Computed properties of Sc2Pt2Ga3Al (Cm)

The starting structure is a calculated one from the Open Quantum Materials Database.

Method
Our DFT code relaxed the cell in r2SCAN, with our DFT code's soft PAW datasets, plane waves to 500 eV, Gaussian smearing of 0.1 eV. A copy was also relaxed with PBEsol (our DFT code) and the machine-learned potential SevenNet-0.

Computing times, on virtual CPUs of a shared Intel Xeon server
Method | k-points | One run
r2SCAN (our DFT code) | 10×10×6 | 1.7 min on 4 CPUs
r2SCAN (VASP) | 10×10×6 | not given
PBEsol (our DFT code) | 10×10×6 | 2 min on 2 CPUs
r2SCAN+SOC (our DFT code) | 10×10×6 | 5 min on 4 CPUs
OFR2 (VASP) | 10×10×6 | not given
v2-sregTM (VASP) | 10×10×6 | not given
HSE06 (our DFT code) | 10×10×6 | 3.5 min on 12 CPUs
SevenNet-0 | n/a | under 1 s on 1 CPU
One run is the wall time to compute the 8-atom cell from scratch, at fixed geometry with those k-points, plus any analysis of its bands, orbitals and charges, which differs between methods.

The density of states is a broadened average over interpolated bands, and can be 20% or more from the value at the Fermi level itself.

Properties
Property | r2SCAN | PBEsol | SevenNet-0
Formation energy (eV/atom) | −0.992 | −0.936 | −0.901
Volume per atom (Å³) | 16.95 | 16.68 | 17.36
Bulk modulus (GPa) | n/a | 129 | 109
Density of states at E_F (states/eV per atom) | 0.35 | 0.38 | n/a
Shear modulus (GPa) | n/a | 58 | 20
Debye temperature from elasticity (K) | n/a | 332 | 199
Highest phonon at Γ (cm⁻¹) | n/a | 344 | 296

It has no band gap in r2SCAN. It has none in HSE06 either.

Stability
At 0 K, PBEsol finds no imaginary vibration at the zone centre, though SevenNet-0 finds it unstable, with imaginary vibration in a supercell of 64 atoms (down to 46i cm⁻¹).

Structure
Monoclinic, Cm (No. 8), with a = 9.761 Å, b = 4.203 Å, c = 6.608 Å, β = 90.3°
Al 2a (0.281, 0, 0.802)
Sc 2a (0.000, 0, 0.001), 2a (0.839, 0, 0.496)
Ga 2a (0.550, 0, 0.299), 2a (0.548, 0, 0.702), 2a (0.292, 0, 0.202)
Pt 2a (0.717, 0, 0.999), 2a (0.127, 0, 0.498)